Relaxed structures: RhAl3

In RhAl3, every Rh atom was replaced by Ni, Cu, Ru or Ir. Each began in the structure of RhAl3, and the atoms and the lattice relaxed within its symmetry.

CuAl3 (P-6m2), unstable to distortion according to a learned potential, relaxed in PBEsol (VASP):
{"group": "P-6m2", "cell": {"a": 2.804, "c": 8.693}, "sites": [["Al", "1e", "2/3", "1/3", 0], ["Al", "2h", "1/3", "2/3", 0.2689], ["Cu", "1f", "2/3", "1/3", 0.5]]}
